Relaxed structures: GaAl4As5

In GaAl4As5, every Ga atom was replaced by B or Sc. Each began in the structure of GaAl4As5, and the atoms and the lattice relaxed within its symmetry.

GaAl4As5 (I-4), relaxed in AM05 (VASP):
{"group": "I-4", "cell": {"a": 8.989, "c": 5.685}, "sites": [["Al", "8g", 0.1, 0.7998, 0.2502], ["As", "2b", 0, 0, 0.5], ["As", "8g", 0.0999, 0.3001, 0.9995], ["Ga", "2d", 0, 0.5, 0.75]]}

BAl4As5 (I-4), relaxed in PBEsol (our DFT code):
{"group": "I-4", "cell": {"a": 8.664, "c": 5.513}, "sites": [["Al", "8g", 0.1026, 0.7915, 0.2516], ["As", "2b", 0, 0, 0.5], ["As", "8g", 0.0864, 0.3192, 0.9658], ["B", "2d", 0, 0.5, 0.75]]}

BAl4As5 (I-4), relaxed in AM05 (VASP):
{"group": "I-4", "cell": {"a": 8.682, "c": 5.523}, "sites": [["Al", "8g", 0.1027, 0.7916, 0.2516], ["As", "2b", 0, 0, 0.5], ["As", "8g", 0.0865, 0.3191, 0.966], ["B", "2d", 0, 0.5, 0.75]]}

ScAl4As5 (I-4), relaxed in PBEsol (our DFT code):
{"group": "I-4", "cell": {"a": 9.081, "c": 5.776}, "sites": [["Al", "8g", 0.1005, 0.8042, 0.2484], ["As", "2b", 0, 0, 0.5], ["As", "8g", 0.1047, 0.2925, 0.0161], ["Sc", "2d", 0, 0.5, 0.75]]}

ScAl4As5 (I-4), relaxed in AM05 (VASP):
{"group": "I-4", "cell": {"a": 9.105, "c": 5.789}, "sites": [["Al", "8g", 0.1004, 0.8041, 0.2483], ["As", "2b", 0, 0, 0.5], ["As", "8g", 0.1049, 0.2924, 0.016], ["Sc", "2d", 0, 0.5, 0.75]]}

ScAl4As5 (I-4), held on the lattice of GaAl4As5, relaxed in r2SCAN (our DFT code):
{"group": "I-4", "cell": {"a": 8.975, "c": 5.676}, "sites": [["Al", "8g", 0.1003, 0.8042, 0.2487], ["As", "2b", 0, 0, 0.5], ["As", "8g", 0.1054, 0.2914, 0.0174], ["Sc", "2d", 0, 0.5, 0.75]]}

ScAl4As5 (I-4), held on the lattice of GaAl4As5, relaxed in PBEsol (our DFT code):
{"group": "I-4", "cell": {"a": 8.969, "c": 5.672}, "sites": [["Al", "8g", 0.1008, 0.8045, 0.2486], ["As", "2b", 0, 0, 0.5], ["As", "8g", 0.1047, 0.2923, 0.0168], ["Sc", "2d", 0, 0.5, 0.75]]}

ScAl4As5 (I-4), held on the lattice of GaAl4As5, relaxed in AM05 (VASP):
{"group": "I-4", "cell": {"a": 8.989, "c": 5.685}, "sites": [["Al", "8g", 0.1007, 0.8044, 0.2485], ["As", "2b", 0, 0, 0.5], ["As", "8g", 0.1049, 0.2923, 0.0168], ["Sc", "2d", 0, 0.5, 0.75]]}
